Relaxed structures: MgZnO2

A uniaxial stress strained MgZnO2 along [0001]. Positive strain is tensile. Indices refer to the conventional cell of the ordered crystal (R-3m). On the cubic axes of the simpler crystal in which Mg and Zn aren't told apart, [0001] is of the type <111>. The atoms and the rest of the lattice relaxed, so that the only stress is the imposed one.

MgZnO2 (R-3m), -0.8% uniaxial strain along [0001], relaxed in r2SCAN (VASP):
{"group": "R-3m", "cell": {"a": 3.002, "c": 29.118}, "sites": [["Mg", "6c", 0, 0, 0.3745], ["O", "3a", 0, 0, 0], ["O", "3b", 0, 0, 0.5], ["O", "6c", 0, 0, 0.2519], ["Zn", "6c", 0, 0, 0.1243]]}

MgZnO2 (R-3m), -0.8% uniaxial strain along [0001], relaxed in PBEsol (Quantum ESPRESSO):
{"group": "R-3m", "cell": {"a": 3.007, "c": 29.096}, "sites": [["Mg", "6c", 0, 0, 0.3747], ["O", "3a", 0, 0, 0], ["O", "3b", 0, 0, 0.5], ["O", "6c", 0, 0, 0.2515], ["Zn", "6c", 0, 0, 0.1245]]}

MgZnO2 (R-3m), -0.8% uniaxial strain along [0001], relaxed in LDA (SIESTA):
{"group": "R-3m", "cell": {"a": 2.975, "c": 28.728}, "sites": [["Mg", "6c", 0, 0, 0.375], ["O", "3a", 0, 0, 0], ["O", "3b", 0, 0, 0.5], ["O", "6c", 0, 0, 0.251], ["Zn", "6c", 0, 0, 0.1247]]}

MgZnO2 (R-3m), +0.8% uniaxial strain along [0001], relaxed in r2SCAN (VASP):
{"group": "R-3m", "cell": {"a": 2.991, "c": 29.588}, "sites": [["Mg", "6c", 0, 0, 0.3744], ["O", "3a", 0, 0, 0], ["O", "3b", 0, 0, 0.5], ["O", "6c", 0, 0, 0.2521], ["Zn", "6c", 0, 0, 0.1242]]}

MgZnO2 (R-3m), +0.8% uniaxial strain along [0001], relaxed in PBEsol (Quantum ESPRESSO):
{"group": "R-3m", "cell": {"a": 2.996, "c": 29.565}, "sites": [["Mg", "6c", 0, 0, 0.3747], ["O", "3a", 0, 0, 0], ["O", "3b", 0, 0, 0.5], ["O", "6c", 0, 0, 0.2516], ["Zn", "6c", 0, 0, 0.1244]]}

MgZnO2 (R-3m), +0.8% uniaxial strain along [0001], relaxed in LDA (SIESTA):
{"group": "R-3m", "cell": {"a": 2.963, "c": 29.191}, "sites": [["Mg", "6c", 0, 0, 0.375], ["O", "3a", 0, 0, 0], ["O", "3b", 0, 0, 0.5], ["O", "6c", 0, 0, 0.2511], ["Zn", "6c", 0, 0, 0.1247]]}

MgZnO2 (R-3m), +1.6% uniaxial strain along [0001], relaxed in r2SCAN (VASP):
{"group": "R-3m", "cell": {"a": 2.986, "c": 29.823}, "sites": [["Mg", "6c", 0, 0, 0.3744], ["O", "3a", 0, 0, 0], ["O", "3b", 0, 0, 0.5], ["O", "6c", 0, 0, 0.2521], ["Zn", "6c", 0, 0, 0.1242]]}

MgZnO2 (R-3m), +1.6% uniaxial strain along [0001], relaxed in PBEsol (Quantum ESPRESSO):
{"group": "R-3m", "cell": {"a": 2.99, "c": 29.8}, "sites": [["Mg", "6c", 0, 0, 0.3746], ["O", "3a", 0, 0, 0], ["O", "3b", 0, 0, 0.5], ["O", "6c", 0, 0, 0.2517], ["Zn", "6c", 0, 0, 0.1244]]}

MgZnO2 (R-3m), +1.6% uniaxial strain along [0001], relaxed in LDA (SIESTA):
{"group": "R-3m", "cell": {"a": 2.957, "c": 29.423}, "sites": [["Mg", "6c", 0, 0, 0.3749], ["O", "3a", 0, 0, 0], ["O", "3b", 0, 0, 0.5], ["O", "6c", 0, 0, 0.2511], ["Zn", "6c", 0, 0, 0.1247]]}

MgZnO2 (R-3m), +1.6% uniaxial strain along [0001], other dimensions held, relaxed in r2SCAN (VASP):
{"group": "R-3m", "cell": {"a": 2.996, "c": 29.823}, "sites": [["Mg", "6c", 0, 0, 0.3744], ["O", "3a", 0, 0, 0], ["O", "3b", 0, 0, 0.5], ["O", "6c", 0, 0, 0.252], ["Zn", "6c", 0, 0, 0.1242]]}

MgZnO2 (R-3m), +1.6% uniaxial strain along [0001], other dimensions held, relaxed in PBEsol (Quantum ESPRESSO):
{"group": "R-3m", "cell": {"a": 3.001, "c": 29.8}, "sites": [["Mg", "6c", 0, 0, 0.3747], ["O", "3a", 0, 0, 0], ["O", "3b", 0, 0, 0.5], ["O", "6c", 0, 0, 0.2516], ["Zn", "6c", 0, 0, 0.1244]]}

MgZnO2 (R-3m), +1.6% uniaxial strain along [0001], other dimensions held, relaxed in LDA (SIESTA):
{"group": "R-3m", "cell": {"a": 2.968, "c": 29.423}, "sites": [["Mg", "6c", 0, 0, 0.375], ["O", "3a", 0, 0, 0], ["O", "3b", 0, 0, 0.5], ["O", "6c", 0, 0, 0.251], ["Zn", "6c", 0, 0, 0.1247]]}
